Relaxed structures: Cs2AgIrCl6

In Cs2AgIrCl6, every Cs atom was replaced by Li, K, Rb or Tl. Each began in the structure of Cs2AgIrCl6, and the atoms and the lattice relaxed within its symmetry.

Cs2AgIrCl6 (P-3m1), relaxed in HSE06:
{"group": "P-3m1", "cell": {"a": 7.331, "c": 6.82}, "sites": [["Ag", "1a", 0, 0, 0], ["Cl", "6i", 0.1503, 0.3007, 0.2962], ["Cs", "2d", "1/3", "2/3", 0.7001], ["Ir", "1b", 0, 0, 0.5]]}

Li2AgIrCl6 (P-3m1), unstable to distortion according to a learned potential, relaxed in PBEsol:
{"group": "P-3m1", "cell": {"a": 6.889, "c": 6.772}, "sites": [["Ag", "1a", 0, 0, 0], ["Cl", "6i", 0.1567, 0.3135, 0.2931], ["Ir", "1b", 0, 0, 0.5], ["Li", "2d", "1/3", "2/3", 0.4448]]}

Li2AgIrCl6 (P-3m1), unstable to distortion according to a learned potential, relaxed in r2SCAN:
{"group": "P-3m1", "cell": {"a": 6.981, "c": 6.846}, "sites": [["Ag", "1a", 0, 0, 0], ["Cl", "6i", 0.157, 0.314, 0.2953], ["Ir", "1b", 0, 0, 0.5], ["Li", "2d", "1/3", "2/3", 0.4396]]}

K2AgIrCl6 (P-3m1), relaxed in PBEsol:
{"group": "P-3m1", "cell": {"a": 6.805, "c": 6.725}, "sites": [["Ag", "1a", 0, 0, 0], ["Cl", "6i", 0.1596, 0.3191, 0.2924], ["Ir", "1b", 0, 0, 0.5], ["K", "2d", "1/3", "2/3", 0.6622]]}

K2AgIrCl6 (P-3m1), relaxed in r2SCAN:
{"group": "P-3m1", "cell": {"a": 6.896, "c": 6.76}, "sites": [["Ag", "1a", 0, 0, 0], ["Cl", "6i", 0.16, 0.3201, 0.294], ["Ir", "1b", 0, 0, 0.5], ["K", "2d", "1/3", "2/3", 0.6639]]}

Rb2AgIrCl6 (P-3m1), relaxed in PBEsol:
{"group": "P-3m1", "cell": {"a": 6.92, "c": 6.697}, "sites": [["Ag", "1a", 0, 0, 0], ["Cl", "6i", 0.1575, 0.315, 0.2921], ["Ir", "1b", 0, 0, 0.5], ["Rb", "2d", "1/3", "2/3", 0.6833]]}

Rb2AgIrCl6 (P-3m1), relaxed in r2SCAN:
{"group": "P-3m1", "cell": {"a": 7.015, "c": 6.711}, "sites": [["Ag", "1a", 0, 0, 0], ["Cl", "6i", 0.1582, 0.3163, 0.2933], ["Ir", "1b", 0, 0, 0.5], ["Rb", "2d", "1/3", "2/3", 0.6899]]}

Tl2AgIrCl6 (P-3m1), relaxed in PBEsol:
{"group": "P-3m1", "cell": {"a": 6.846, "c": 6.655}, "sites": [["Ag", "1a", 0, 0, 0], ["Cl", "6i", 0.1593, 0.3187, 0.2931], ["Ir", "1b", 0, 0, 0.5], ["Tl", "2d", "1/3", "2/3", 0.6505]]}

Tl2AgIrCl6 (P-3m1), relaxed in r2SCAN:
{"group": "P-3m1", "cell": {"a": 6.953, "c": 6.688}, "sites": [["Ag", "1a", 0, 0, 0], ["Cl", "6i", 0.1596, 0.3193, 0.2947], ["Ir", "1b", 0, 0, 0.5], ["Tl", "2d", "1/3", "2/3", 0.6602]]}

Tl2AgIrCl6 (P-3m1), held on the lattice of Cs2AgIrCl6, relaxed in HSE06:
{"group": "P-3m1", "cell": {"a": 7.332, "c": 6.82}, "sites": [["Ag", "1a", 0, 0, 0], ["Cl", "6i", 0.1509, 0.3017, 0.299], ["Ir", "1b", 0, 0, 0.5], ["Tl", "2d", "1/3", "2/3", 0.6242]]}

Tl2AgIrCl6 (P-3m1), held on the lattice of Cs2AgIrCl6, relaxed in PBEsol:
{"group": "P-3m1", "cell": {"a": 7.112, "c": 6.642}, "sites": [["Ag", "1a", 0, 0, 0], ["Cl", "6i", 0.1544, 0.3088, 0.2942], ["Ir", "1b", 0, 0, 0.5], ["Tl", "2d", "1/3", "2/3", 0.6275]]}

Tl2AgIrCl6 (P-3m1), held on the lattice of Cs2AgIrCl6, relaxed in r2SCAN:
{"group": "P-3m1", "cell": {"a": 7.22, "c": 6.624}, "sites": [["Ag", "1a", 0, 0, 0], ["Cl", "6i", 0.1553, 0.3106, 0.2953], ["Ir", "1b", 0, 0, 0.5], ["Tl", "2d", "1/3", "2/3", 0.641]]}
